Relaxed structures: Sr5As3H

In Sr5As3H, one As atom in 12 was replaced by P or S. All runs used one cell of 36 atoms, in which the atoms and the lattice relaxed.

Sr5As3H (P63/mcm), relaxed in r2SCAN (VASP):
{"group": "P6_3/mcm", "cell": {"a": 8.967, "c": 7.13}, "sites": [["As", "6g", 0, 0.3918, 0.75], ["H", "2b", 0, 0, 0], ["Sr", "4d", "1/3", "2/3", 0], ["Sr", "6g", 0, 0.2491, 0.25]]}

P substituting for As in Sr5As3H (P63/mcm), 1 in 12, relaxed in r2SCAN (VASP):
{"group": "Amm2", "cell": {"a": 14.249, "b": 15.497, "c": 8.954}, "sites": [["As", "2b", 0.5, 0, 0.6077], ["As", "4c", 0.2495, 0, 0.3921], ["As", "4d", 0, 0.1956, 0.1955], ["As", "4e", 0.5, 0.1961, 0.196], ["As", "8f", 0.2493, 0.196, 0.8039], ["H", "4c", 0.1251, 0, 0.9989], ["H", "4c", 0.375, 0, 0.9995], ["P", "2a", 0, 0, 0.6088], ["Sr", "2a", 0, 0, 0.2531], ["Sr", "2b", 0.5, 0, 0.2487], ["Sr", "4c", 0.2506, 0, 0.7512], ["Sr", "4d", 0, 0.1233, 0.8736], ["Sr", "4e", 0.5, 0.1244, 0.8756], ["Sr", "8f", 0.1242, 0.1652, 0.5013], ["Sr", "8f", 0.2486, 0.1247, 0.1244], ["Sr", "8f", 0.3748, 0.167, 0.4996]]}

P substituting for As in Sr5As3H (P63/mcm), 1 in 12, relaxed in PBEsol (VASP):
{"group": "Amm2", "cell": {"a": 13.98, "b": 15.364, "c": 8.878}, "sites": [["As", "2b", 0.5, 0, 0.6071], ["As", "4c", 0.2498, 0, 0.3926], ["As", "4d", 0, 0.196, 0.1958], ["As", "4e", 0.5, 0.1965, 0.1964], ["As", "8f", 0.2493, 0.1964, 0.8036], ["H", "4c", 0.125, 0, 0.999], ["H", "4c", 0.3749, 0, 0.9997], ["P", "2a", 0, 0, 0.6081], ["Sr", "2a", 0, 0, 0.2523], ["Sr", "2b", 0.5, 0, 0.2482], ["Sr", "4c", 0.2503, 0, 0.7518], ["Sr", "4d", 0, 0.123, 0.8738], ["Sr", "4e", 0.5, 0.1241, 0.8759], ["Sr", "8f", 0.1242, 0.165, 0.5012], ["Sr", "8f", 0.2487, 0.1244, 0.124], ["Sr", "8f", 0.3748, 0.167, 0.4997]]}

S substituting for As in Sr5As3H (P63/mcm), 1 in 12, relaxed in r2SCAN (VASP):
{"group": "Amm2", "cell": {"a": 14.157, "b": 15.549, "c": 8.945}, "sites": [["As", "2a", 0, 0, 0.6101], ["As", "4c", 0.2546, 0, 0.3932], ["As", "4d", 0, 0.1955, 0.1969], ["As", "4e", 0.5, 0.1951, 0.1954], ["As", "8f", 0.2521, 0.1946, 0.8039], ["H", "4c", 0.1254, 0, 0.9998], ["H", "4c", 0.3808, 0, 0.9948], ["S", "2b", 0.5, 0, 0.6104], ["Sr", "2a", 0, 0, 0.2502], ["Sr", "2b", 0.5, 0, 0.2511], ["Sr", "4c", 0.2387, 0, 0.7507], ["Sr", "4d", 0, 0.1255, 0.8764], ["Sr", "4e", 0.5, 0.1233, 0.874], ["Sr", "8f", 0.1253, 0.1679, 0.4991], ["Sr", "8f", 0.2518, 0.125, 0.1256], ["Sr", "8f", 0.3747, 0.1675, 0.5003]]}

S substituting for As in Sr5As3H (P63/mcm), 1 in 12, relaxed in PBEsol (VASP):
{"group": "Amm2", "cell": {"a": 13.89, "b": 15.412, "c": 8.87}, "sites": [["As", "2a", 0, 0, 0.6095], ["As", "4c", 0.254, 0, 0.3937], ["As", "4d", 0, 0.1958, 0.1972], ["As", "4e", 0.5, 0.1952, 0.1954], ["As", "8f", 0.2524, 0.1951, 0.8036], ["H", "4c", 0.1255, 0, 0.0001], ["H", "4c", 0.3796, 0, 0.9949], ["S", "2b", 0.5, 0, 0.6103], ["Sr", "2a", 0, 0, 0.2499], ["Sr", "2b", 0.5, 0, 0.251], ["Sr", "4c", 0.2407, 0, 0.7515], ["Sr", "4d", 0, 0.1251, 0.8766], ["Sr", "4e", 0.5, 0.1234, 0.8739], ["Sr", "8f", 0.1253, 0.1677, 0.4994], ["Sr", "8f", 0.2516, 0.1247, 0.1251], ["Sr", "8f", 0.3749, 0.1671, 0.5]]}
